Relaxed structures: NbAu4

A uniaxial stress strained NbAu4 along [001]. Positive strain is tensile. The atoms and the rest of the lattice relaxed, so that the only stress is the imposed one.

NbAu4 (I4/m), relaxed in TM (VASP):
{"group": "I4/m", "cell": {"a": 6.394, "c": 4.172}, "sites": [["Au", "8h", 0.1035, 0.7035, 0.5], ["Nb", "2a", 0, 0, 0]]}

NbAu4 (I4/m), relaxed in HSEsol (our DFT code):
{"group": "I4/m", "cell": {"a": 6.316, "c": 4.217}, "sites": [["Au", "8h", 0.1041, 0.704, 0.5], ["Nb", "2a", 0, 0, 0]]}

NbAu4 (I4/m), relaxed in vdW-DF-cx (SIESTA):
{"group": "I4/m", "cell": {"a": 6.433, "c": 4.17}, "sites": [["Au", "8h", 0.1033, 0.7033, 0.5], ["Nb", "2a", 0, 0, 0]]}

NbAu4 (I4/m), -0.8% uniaxial strain along [001], relaxed in r2SCAN (our DFT code):
{"group": "I4/m", "cell": {"a": 6.43, "c": 4.204}, "sites": [["Au", "8h", 0.1049, 0.7044, 0.5], ["Nb", "2a", 0, 0, 0]]}

NbAu4 (I4/m), -0.8% uniaxial strain along [001], relaxed in PBEsol (our DFT code):
{"group": "I4/m", "cell": {"a": 6.407, "c": 4.126}, "sites": [["Au", "8h", 0.1046, 0.7039, 0.5], ["Nb", "2a", 0, 0, 0]]}

NbAu4 (I4/m), -0.8% uniaxial strain along [001], relaxed in TM (VASP):
{"group": "I4/m", "cell": {"a": 6.416, "c": 4.138}, "sites": [["Au", "8h", 0.1038, 0.7034, 0.5], ["Nb", "2a", 0, 0, 0]]}

NbAu4 (I4/m), -0.8% uniaxial strain along [001], relaxed in HSE06 (our DFT code):
{"group": "I4/m", "cell": {"a": 6.392, "c": 4.226}, "sites": [["Au", "8h", 0.1046, 0.7044, 0.5], ["Nb", "2a", 0, 0, 0]]}

NbAu4 (I4/m), -0.8% uniaxial strain along [001], relaxed in HSEsol (our DFT code):
{"group": "I4/m", "cell": {"a": 6.336, "c": 4.183}, "sites": [["Au", "8h", 0.1042, 0.7041, 0.5], ["Nb", "2a", 0, 0, 0]]}

NbAu4 (I4/m), -0.8% uniaxial strain along [001], relaxed in vdW-DF-cx (SIESTA):
{"group": "I4/m", "cell": {"a": 6.457, "c": 4.136}, "sites": [["Au", "8h", 0.1034, 0.7033, 0.5], ["Nb", "2a", 0, 0, 0]]}

NbAu4 (I4/m), -1.6% uniaxial strain along [001], relaxed in r2SCAN (our DFT code):
{"group": "I4/m", "cell": {"a": 6.453, "c": 4.17}, "sites": [["Au", "8h", 0.105, 0.7044, 0.5], ["Nb", "2a", 0, 0, 0]]}

NbAu4 (I4/m), -1.6% uniaxial strain along [001], relaxed in PBEsol (our DFT code):
{"group": "I4/m", "cell": {"a": 6.431, "c": 4.093}, "sites": [["Au", "8h", 0.1048, 0.7038, 0.5], ["Nb", "2a", 0, 0, 0]]}

NbAu4 (I4/m), -1.6% uniaxial strain along [001], relaxed in TM (VASP):
{"group": "I4/m", "cell": {"a": 6.44, "c": 4.105}, "sites": [["Au", "8h", 0.1041, 0.7034, 0.5], ["Nb", "2a", 0, 0, 0]]}

NbAu4 (I4/m), -1.6% uniaxial strain along [001], relaxed in HSE06 (our DFT code):
{"group": "I4/m", "cell": {"a": 6.413, "c": 4.192}, "sites": [["Au", "8h", 0.1048, 0.7045, 0.5], ["Nb", "2a", 0, 0, 0]]}

NbAu4 (I4/m), -1.6% uniaxial strain along [001], relaxed in HSEsol (our DFT code):
{"group": "I4/m", "cell": {"a": 6.356, "c": 4.149}, "sites": [["Au", "8h", 0.1044, 0.7041, 0.5], ["Nb", "2a", 0, 0, 0]]}

NbAu4 (I4/m), -1.6% uniaxial strain along [001], relaxed in vdW-DF-cx (SIESTA):
{"group": "I4/m", "cell": {"a": 6.481, "c": 4.103}, "sites": [["Au", "8h", 0.1035, 0.7034, 0.5], ["Nb", "2a", 0, 0, 0]]}

NbAu4 (I4/m), -2.4% uniaxial strain along [001], relaxed in r2SCAN (our DFT code):
{"group": "I4/m", "cell": {"a": 6.479, "c": 4.136}, "sites": [["Au", "8h", 0.1052, 0.7044, 0.5], ["Nb", "2a", 0, 0, 0]]}

NbAu4 (I4/m), -2.4% uniaxial strain along [001], relaxed in PBEsol (our DFT code):
{"group": "I4/m", "cell": {"a": 6.456, "c": 4.059}, "sites": [["Au", "8h", 0.1051, 0.7037, 0.5], ["Nb", "2a", 0, 0, 0]]}

NbAu4 (I4/m), -2.4% uniaxial strain along [001], relaxed in TM (VASP):
{"group": "I4/m", "cell": {"a": 6.465, "c": 4.071}, "sites": [["Au", "8h", 0.1043, 0.7033, 0.5], ["Nb", "2a", 0, 0, 0]]}

NbAu4 (I4/m), -2.4% uniaxial strain along [001], relaxed in HSE06 (our DFT code):
{"group": "I4/m", "cell": {"a": 6.436, "c": 4.158}, "sites": [["Au", "8h", 0.1049, 0.7045, 0.5], ["Nb", "2a", 0, 0, 0]]}

NbAu4 (I4/m), -2.4% uniaxial strain along [001], relaxed in HSEsol (our DFT code):
{"group": "I4/m", "cell": {"a": 6.378, "c": 4.116}, "sites": [["Au", "8h", 0.1046, 0.7041, 0.5], ["Nb", "2a", 0, 0, 0]]}

NbAu4 (I4/m), -2.4% uniaxial strain along [001], relaxed in vdW-DF-cx (SIESTA):
{"group": "I4/m", "cell": {"a": 6.507, "c": 4.069}, "sites": [["Au", "8h", 0.1035, 0.7034, 0.5], ["Nb", "2a", 0, 0, 0]]}

NbAu4 (I4/m), -2.4% uniaxial strain along [001], other dimensions held, relaxed in r2SCAN (our DFT code):
{"group": "I4/m", "cell": {"a": 6.408, "c": 4.136}, "sites": [["Au", "8h", 0.1046, 0.7039, 0.5], ["Nb", "2a", 0, 0, 0]]}

NbAu4 (I4/m), -2.4% uniaxial strain along [001], other dimensions held, relaxed in PBEsol (our DFT code):
{"group": "I4/m", "cell": {"a": 6.385, "c": 4.059}, "sites": [["Au", "8h", 0.1046, 0.7033, 0.5], ["Nb", "2a", 0, 0, 0]]}

NbAu4 (I4/m), -2.4% uniaxial strain along [001], other dimensions held, relaxed in TM (VASP):
{"group": "I4/m", "cell": {"a": 6.393, "c": 4.071}, "sites": [["Au", "8h", 0.1039, 0.703, 0.5], ["Nb", "2a", 0, 0, 0]]}

NbAu4 (I4/m), -2.4% uniaxial strain along [001], other dimensions held, relaxed in HSE06 (our DFT code):
{"group": "I4/m", "cell": {"a": 6.373, "c": 4.158}, "sites": [["Au", "8h", 0.1044, 0.7041, 0.5], ["Nb", "2a", 0, 0, 0]]}

NbAu4 (I4/m), -2.4% uniaxial strain along [001], other dimensions held, relaxed in HSEsol (our DFT code):
{"group": "I4/m", "cell": {"a": 6.316, "c": 4.116}, "sites": [["Au", "8h", 0.1041, 0.7037, 0.5], ["Nb", "2a", 0, 0, 0]]}

NbAu4 (I4/m), -2.4% uniaxial strain along [001], other dimensions held, relaxed in vdW-DF-cx (SIESTA):
{"group": "I4/m", "cell": {"a": 6.434, "c": 4.069}, "sites": [["Au", "8h", 0.1034, 0.703, 0.5], ["Nb", "2a", 0, 0, 0]]}
